Computed properties of Ta2Mo2GeSi7 (Imm2)

Ta2Mo2GeSi7 was modelled from Ta2W2GeSi7 (Imm2; itself made from WSi2 by substitution) by replacing W by Mo.

Method
Structure relaxed by r2SCAN in the program VASP. Relaxed separately: PBE (GPAW) and the machine-learned potential PET-OMat-S.

Computing times, on virtual CPUs of a shared server
Method | k-points | One run
r2SCAN (VASP) | 7×7×7 | not given
r2SCAN (GPAW) | 7×7×7 | 12 min on 8 CPUs
PBE (GPAW) | 7×7×7 | 4.4 min on 8 CPUs
r2SCAN+rVV10 (VASP) | 7×7×7 | not given
PET-OMat-S | n/a | under 1 s on 1 CPU
One run is the wall time to compute the 12-atom cell from scratch, at fixed geometry with those k-points, plus any analysis of its bands, orbitals and charges, which differs between methods.

The density of states is a broadened average over interpolated bands, and can be 20% or more from the value at the Fermi level itself.

Structure
The crystal is orthorhombic (Imm2). Its primitive cell in POSCAR format:
Ta2Mo2GeSi7
1.0
0 4.6049 0
-4.604 0 0
2.302 2.3025 8.0137
Si Ge Ta Mo
7 1 2 2
Direct
0.6651 0.3349 0.6698
0.0832 0.4168 0.8335
0.9187 0.5813 0.1625
0.3323 0.6677 0.3353
0.1667 0.8333 0.6666
0.5833 0.9167 0.8333
0.4184 0.0816 0.1631
0.8335 0.1665 0.3329
0.2489 0.2511 0.5021
0.4996 0.5004 0.0008
0.0017 0.9983 0.9965
0.7483 0.7517 0.5033

Properties
Formation energy (eV/atom): PBE gives −0.386, PET-OMat-S gives −0.381
Volume per atom (Å³): r2SCAN gives 14.16, PBE gives 14.43, PET-OMat-S gives 14.37
Bulk modulus (GPa): PET-OMat-S gives 182
Density of states within 0.4 eV of E_F (states/eV per atom): r2SCAN gives 0.27, PBE gives 0.30

It has no band gap in r2SCAN, and the states at the Fermi level are mainly Mo d and Ta d. Local-orbital AM05 in the program SIESTA disagrees on the formation energy, giving −0.535 eV/atom.

Stability
At 0 K, PET-OMat-S finds no imaginary vibration in a supercell of 48 atoms.